Relaxed structures: Tl2CdSnTe4

Films of Tl2CdSnTe4 with (100) faces were cut to different thicknesses. Each has the bulk's composition, and bare surfaces. The in-plane lattice was held at the bulk's, and all atoms relaxed.

The (100) surface of Tl2CdSnTe4 (I-42m), 4.3 Å film, relaxed in PBE (VASP):
8
Lattice="8.6902 0 0 0 7.3105 0 0 0 16.1126" pbc="T T F"
Te 5.967 1.911 6.566
Te 2.723 5.399 6.566
Tl 0 0 8.056
Cd 4.345 0 8.056
Tl 0 3.655 8.056
Sn 4.345 3.655 8.056
Te 2.723 1.911 9.546
Te 5.967 5.399 9.546

The (100) surface of Tl2CdSnTe4 (I-42m), 8.7 Å film, relaxed in PBE (VASP):
16
Lattice="8.6902 0 0 0 7.3105 0 0 0 20.4583" pbc="T T F"
Te 5.973 1.922 6.485
Te 2.717 5.388 6.485
Cd 4.345 0 7.849
Sn 4.345 3.655 7.926
Tl 0 0 8.315
Tl 0 3.655 8.335
Te 2.825 1.901 9.556
Te 5.865 5.409 9.556
Te 7.17 1.754 10.902
Te 1.52 5.556 10.902
Tl 4.345 0 12.123
Tl 4.345 3.655 12.143
Sn 0 0 12.532
Cd 0 3.655 12.609
Te 1.628 1.733 13.973
Te 7.062 5.578 13.973

The (100) surface of Tl2CdSnTe4 (I-42m), 13.0 Å film, relaxed in PBE (VASP):
24
Lattice="8.6902 0 0 0 7.3105 0 0 0 24.8039" pbc="T T F"
Te 5.949 1.927 6.515
Te 2.741 5.384 6.515
Cd 4.345 0 7.913
Sn 4.345 3.655 7.994
Tl 0 0 8.244
Tl 0 3.655 8.259
Te 2.803 1.893 9.588
Te 5.887 5.417 9.588
Te 7.136 1.754 10.835
Te 1.555 5.556 10.835
Sn 0 0 12.402
Tl 4.345 0 12.402
Cd 0 3.655 12.402
Tl 4.345 3.655 12.402
Te 1.555 1.754 13.968
Te 7.136 5.556 13.968
Te 5.887 1.893 15.215
Te 2.803 5.417 15.215
Tl 0 3.655 16.545
Tl 0 0 16.56
Sn 4.345 3.655 16.81
Cd 4.345 0 16.891
Te 2.741 1.927 18.288
Te 5.949 5.384 18.288
